Crystal record: Ir8Te9S3 (P1)

Ir8Te9S3 was built from Ir2S3 (Pbcn) by replacing 75% of the S by Te in an ordered pattern.

How was it computed?
We optimised the atoms and lattice with plane-wave PBEsol in Quantum ESPRESSO. We then ran the hybrid HSE06 (VASP) on the result.

Computing times, on virtual CPUs of a shared Intel Xeon server
Method | k-points | One run
PBEsol (Quantum ESPRESSO) | 3×4×3 | 4.5 min on 16 CPUs
r2SCAN (VASP) | 3×4×3 | not given
r2SCAN-L (VASP) | 3×4×3 | not given
TPSSh (VASP) | 2×2×2 | not given
HSE06 (VASP) | 2×2×2 | not given
One run is the wall time to compute the 20-atom cell from scratch, at fixed geometry with those k-points, plus any analysis of its bands, orbitals and charges, which differs between methods.

Spin-orbit coupling is left out of the properties listed below, though the crystal holds Ir and Te. The formation energy's elemental references include the S8 molecule.

Where are the atoms?
The crystal is triclinic (P1). Its primitive cell in extended XYZ format, in Å:
20
Lattice="9.401 -0.0103 -0.0719 -0.0071 6.6071 -0.0145 -0.0514 -0.0148 6.6734" pbc="T T T"
Te 9.332 3.578 1.519
Te 4.739 0.248 1.657
Te 1.384 0.687 2.57
Te 7.932 5.914 3.977
Te 3.217 2.503 5.964
Te 6.132 4.03 0.703
Te 6.121 2.539 4.052
Te 3.239 3.985 2.614
Te 1.376 5.867 5.918
S 9.309 2.986 4.848
S 4.686 6.294 4.997
S 8.016 0.746 0.567
Ir 0.864 1.685 0.055
Ir 8.28 5.123 6.423
Ir 3.674 1.574 3.563
Ir 5.637 4.973 3.225
Ir 5.821 1.542 6.463
Ir 3.729 4.973 0.096
Ir 8.394 1.679 3.05
Ir 0.942 4.884 3.54

What does the calculation predict?
Property | Method and value
Band gap (eV) | PBEsol gives 0.00, HSE06 gives 0.37
Formation energy (eV/atom) | PBEsol gives −0.122
Volume per atom (Å³) | PBEsol gives 20.72

It has no band gap in PBEsol. r2SCAN in the program VASP disagrees on the formation energy, giving −0.247 eV/atom.

What is known of its stability?
At 0 K, the machine-learned potential PET-OMAD-S+D3(BJ) finds no imaginary vibration in a supercell of 80 atoms. Its PBEsol energy of mixing from Ir2S3 and Ir2Te3 in the Pbcn structure is +107 meV/atom.